Relaxed structures: CaNi2Ga

In CaNi2Ga, every Ga atom was replaced by Al or Si. Each began in the structure of CaNi2Ga, and the atoms and the lattice relaxed within its symmetry.

CaNi2Ga (R-3m), relaxed in r2SCAN (our DFT code):
{"group": "R-3m", "cell": {"a": 4.1, "c": 14.702}, "sites": [["Ca", "3a", 0, 0, 0], ["Ga", "3b", 0, 0, 0.5], ["Ni", "6c", 0, 0, 0.1875]]}

CaNi2Ga (R-3m), relaxed in PBEsol (our DFT code):
{"group": "R-3m", "cell": {"a": 4.085, "c": 14.52}, "sites": [["Ca", "3a", 0, 0, 0], ["Ga", "3b", 0, 0, 0.5], ["Ni", "6c", 0, 0, 0.1889]]}

CaNi2Ga (R-3m), relaxed in rSCAN (VASP):
{"group": "R-3m", "cell": {"a": 4.097, "c": 14.707}, "sites": [["Ca", "3a", 0, 0, 0], ["Ga", "3b", 0, 0, 0.5], ["Ni", "6c", 0, 0, 0.1879]]}

CaNi2Ga (R-3m), relaxed in MS1 (VASP):
{"group": "R-3m", "cell": {"a": 4.083, "c": 14.915}, "sites": [["Ca", "3a", 0, 0, 0], ["Ga", "3b", 0, 0, 0.5], ["Ni", "6c", 0, 0, 0.1882]]}

CaNi2Al (R-3m), relaxed in PBEsol (our DFT code):
{"group": "R-3m", "cell": {"a": 4.097, "c": 14.593}, "sites": [["Al", "3b", 0, 0, 0.5], ["Ca", "3a", 0, 0, 0], ["Ni", "6c", 0, 0, 0.19]]}

CaNi2Al (R-3m), relaxed in rSCAN (VASP):
{"group": "R-3m", "cell": {"a": 4.104, "c": 14.816}, "sites": [["Al", "3b", 0, 0, 0.5], ["Ca", "3a", 0, 0, 0], ["Ni", "6c", 0, 0, 0.1888]]}

CaNi2Al (R-3m), relaxed in MS1 (VASP):
{"group": "R-3m", "cell": {"a": 4.095, "c": 15.014}, "sites": [["Al", "3b", 0, 0, 0.5], ["Ca", "3a", 0, 0, 0], ["Ni", "6c", 0, 0, 0.1895]]}

CaNi2Si (R-3m), relaxed in PBEsol (our DFT code):
{"group": "R-3m", "cell": {"a": 3.955, "c": 14.655}, "sites": [["Ca", "3a", 0, 0, 0], ["Ni", "6c", 0, 0, 0.1915], ["Si", "3b", 0, 0, 0.5]]}

CaNi2Si (R-3m), relaxed in rSCAN (VASP):
{"group": "R-3m", "cell": {"a": 3.968, "c": 14.776}, "sites": [["Ca", "3a", 0, 0, 0], ["Ni", "6c", 0, 0, 0.1909], ["Si", "3b", 0, 0, 0.5]]}

CaNi2Si (R-3m), relaxed in MS1 (VASP):
{"group": "R-3m", "cell": {"a": 3.963, "c": 14.973}, "sites": [["Ca", "3a", 0, 0, 0], ["Ni", "6c", 0, 0, 0.1907], ["Si", "3b", 0, 0, 0.5]]}

CaNi2Al (R-3m), held on the lattice of CaNi2Ga, relaxed in r2SCAN (our DFT code):
{"group": "R-3m", "cell": {"a": 4.1, "c": 14.702}, "sites": [["Al", "3b", 0, 0, 0.5], ["Ca", "3a", 0, 0, 0], ["Ni", "6c", 0, 0, 0.1889]]}

CaNi2Al (R-3m), held on the lattice of CaNi2Ga, relaxed in PBEsol (our DFT code):
{"group": "R-3m", "cell": {"a": 4.085, "c": 14.52}, "sites": [["Al", "3b", 0, 0, 0.5], ["Ca", "3a", 0, 0, 0], ["Ni", "6c", 0, 0, 0.1906]]}

CaNi2Al (R-3m), held on the lattice of CaNi2Ga, relaxed in rSCAN (VASP):
{"group": "R-3m", "cell": {"a": 4.097, "c": 14.707}, "sites": [["Al", "3b", 0, 0, 0.5], ["Ca", "3a", 0, 0, 0], ["Ni", "6c", 0, 0, 0.1893]]}

CaNi2Al (R-3m), held on the lattice of CaNi2Ga, relaxed in MS1 (VASP):
{"group": "R-3m", "cell": {"a": 4.083, "c": 14.916}, "sites": [["Al", "3b", 0, 0, 0.5], ["Ca", "3a", 0, 0, 0], ["Ni", "6c", 0, 0, 0.1901]]}
